Relaxed structures: V2WB6

Films of V2WB6 with (10-10) faces were cut to different thicknesses. Each has the bulk's composition, and bare surfaces. Indices refer to the conventional cell of the ordered crystal (P6/mmm). On the hexagonal axes of the simpler crystal in which V and W aren't told apart, (10-10) is of the type {11-20}. The in-plane lattice was held at the bulk's, and all atoms relaxed.

V2WB6 (P6/mmm), relaxed in PBEsol (GPAW):
{"group": "P6/mmm", "cell": {"a": 5.221, "c": 3.076}, "sites": [["B", "6k", 0, 0.3367, 0.5], ["V", "2c", "1/3", "2/3", 0], ["W", "1a", 0, 0, 0]]}

The (10-10) surface of V2WB6 (P6/mmm), 4.5 Å film, relaxed in r2SCAN (VASP):
9
Lattice="3.0914 0 0 0 5.228 0 0 0 16.0454" pbc="T T F"
B 1.546 1.742 6.477
B 1.546 3.486 6.477
V 0 0 6.646
B 1.546 0.866 8.023
W 0 2.614 8.023
B 1.546 4.362 8.023
V 0 0 9.399
B 1.546 1.742 9.569
B 1.546 3.486 9.569

The (10-10) surface of V2WB6 (P6/mmm), 4.5 Å film, relaxed in PBEsol (GPAW):
9
Lattice="3.0758 0 0 0 5.2213 0 0 0 16.0454" pbc="T T F"
B 1.538 1.739 6.481
B 1.538 3.482 6.481
V 0 0 6.65
B 1.538 0.866 8.023
W 0 2.611 8.023
B 1.538 4.356 8.023
V 0 0 9.396
B 1.538 1.739 9.564
B 1.538 3.482 9.564

The (10-10) surface of V2WB6 (P6/mmm), 9.0 Å film, relaxed in r2SCAN (VASP):
18
Lattice="3.0914 0 0 0 5.228 0 0 0 20.5638" pbc="T T F"
B 1.546 1.753 6.456
B 1.546 3.475 6.456
V 0 0 6.668
B 1.546 0.86 7.995
W 0 2.614 8.007
B 1.546 4.368 7.995
V 0 0 9.539
B 1.546 1.732 9.541
B 1.546 3.496 9.541
B 1.546 0.882 11.023
V 0 2.614 11.025
B 1.546 4.346 11.023
W 0 0 12.557
B 1.546 1.754 12.569
B 1.546 3.474 12.569
V 0 2.614 13.896
B 1.546 0.861 14.108
B 1.546 4.367 14.108

The (10-10) surface of V2WB6 (P6/mmm), 9.0 Å film, relaxed in PBEsol (GPAW):
18
Lattice="3.0758 0 0 0 5.2213 0 0 0 20.5638" pbc="T T F"
B 1.538 1.748 6.464
B 1.538 3.473 6.464
V 0 0 6.671
B 1.538 0.861 8.002
W 0 2.611 8.007
B 1.538 4.36 8.002
V 0 0 9.525
B 1.538 1.73 9.541
B 1.538 3.491 9.541
B 1.538 0.88 11.022
V 0 2.611 11.039
B 1.538 4.341 11.022
W 0 0 12.557
B 1.538 1.75 12.562
B 1.538 3.472 12.562
V 0 2.611 13.893
B 1.538 0.862 14.099
B 1.538 4.359 14.099

The (10-10) surface of V2WB6 (P6/mmm), 13.6 Å film, relaxed in r2SCAN (VASP):
27
Lattice="3.0914 0 0 0 5.228 0 0 0 25.0821" pbc="T T F"
B 1.546 1.755 6.455
B 1.546 3.474 6.455
V 0 0 6.672
B 1.546 0.862 7.995
W 0 2.614 8.01
B 1.546 4.366 7.995
V 0 0 9.522
B 1.546 1.73 9.537
B 1.546 3.498 9.537
B 1.546 0.882 11.016
V 0 2.614 11.02
B 1.546 4.346 11.016
W 0 0 12.541
B 1.546 1.762 12.541
B 1.546 3.466 12.541
B 1.546 0.882 14.066
V 0 2.614 14.062
B 1.546 4.346 14.066
B 1.546 1.73 15.545
B 1.546 3.498 15.545
V 0 0 15.561
B 1.546 0.862 17.087
W 0 2.614 17.072
B 1.546 4.366 17.087
V 0 0 18.41
B 1.546 1.755 18.627
B 1.546 3.474 18.627

The (10-10) surface of V2WB6 (P6/mmm), 13.6 Å film, relaxed in PBEsol (GPAW):
27
Lattice="3.0758 0 0 0 5.2213 0 0 0 25.0821" pbc="T T F"
B 1.538 1.75 6.464
B 1.538 3.471 6.464
V 0 0 6.675
B 1.538 0.862 8.002
W 0 2.611 8.01
B 1.538 4.359 8.002
V 0 0 9.519
B 1.538 1.73 9.539
B 1.538 3.492 9.539
B 1.538 0.88 11.017
V 0 2.611 11.028
B 1.538 4.341 11.017
W 0 0 12.541
B 1.538 1.758 12.541
B 1.538 3.463 12.541
B 1.538 0.88 14.065
V 0 2.611 14.054
B 1.538 4.341 14.065
B 1.538 1.73 15.543
B 1.538 3.492 15.543
V 0 0 15.563
B 1.538 0.862 17.081
W 0 2.611 17.072
B 1.538 4.359 17.081
V 0 0 18.407
B 1.538 1.75 18.618
B 1.538 3.471 18.618

The (10-10) surface of V2WB6 (P6/mmm), 18.1 Å film, relaxed in r2SCAN (VASP):
36
Lattice="3.0914 0 0 0 5.228 0 0 0 29.6004" pbc="T T F"
B 1.546 1.756 6.441
B 1.546 3.472 6.441
V 0 0 6.657
B 1.546 0.863 7.983
W 0 2.614 7.998
B 1.546 4.365 7.983
V 0 0 9.507
B 1.546 1.73 9.527
B 1.546 3.498 9.527
B 1.546 0.881 11.007
V 0 2.614 11.009
B 1.546 4.347 11.007
W 0 0 12.539
B 1.546 1.762 12.533
B 1.546 3.466 12.533
V 0 2.614 14.044
B 1.546 0.881 14.061
B 1.546 4.347 14.061
B 1.546 1.733 15.539
B 1.546 3.495 15.539
V 0 0 15.556
B 1.546 0.852 17.068
W 0 2.614 17.062
B 1.546 4.376 17.068
V 0 0 18.591
B 1.546 1.733 18.594
B 1.546 3.495 18.594
B 1.546 0.884 20.073
V 0 2.614 20.094
B 1.546 4.345 20.073
W 0 0 21.602
B 1.546 1.751 21.617
B 1.546 3.477 21.617
V 0 2.614 22.944
B 1.546 0.858 23.159
B 1.546 4.37 23.159

The (10-10) surface of V2WB6 (P6/mmm), 18.1 Å film, relaxed in PBEsol (GPAW):
36
Lattice="3.0758 0 0 0 5.2213 0 0 0 29.6004" pbc="T T F"
B 1.538 1.751 6.456
B 1.538 3.47 6.456
V 0 0 6.668
B 1.538 0.863 7.995
W 0 2.611 8.004
B 1.538 4.358 7.995
V 0 0 9.509
B 1.538 1.73 9.533
B 1.538 3.491 9.533
B 1.538 0.879 11.012
V 0 2.611 11.018
B 1.538 4.342 11.012
W 0 0 12.541
B 1.538 1.758 12.535
B 1.538 3.463 12.535
V 0 2.611 14.043
B 1.538 0.88 14.061
B 1.538 4.341 14.061
B 1.538 1.73 15.539
B 1.538 3.491 15.539
V 0 0 15.558
B 1.538 0.852 17.065
W 0 2.611 17.059
B 1.538 4.369 17.065
V 0 0 18.582
B 1.538 1.731 18.588
B 1.538 3.49 18.588
B 1.538 0.881 20.067
V 0 2.611 20.091
B 1.538 4.341 20.067
W 0 0 21.596
B 1.538 1.748 21.605
B 1.538 3.474 21.605
V 0 2.611 22.932
B 1.538 0.86 23.144
B 1.538 4.362 23.144
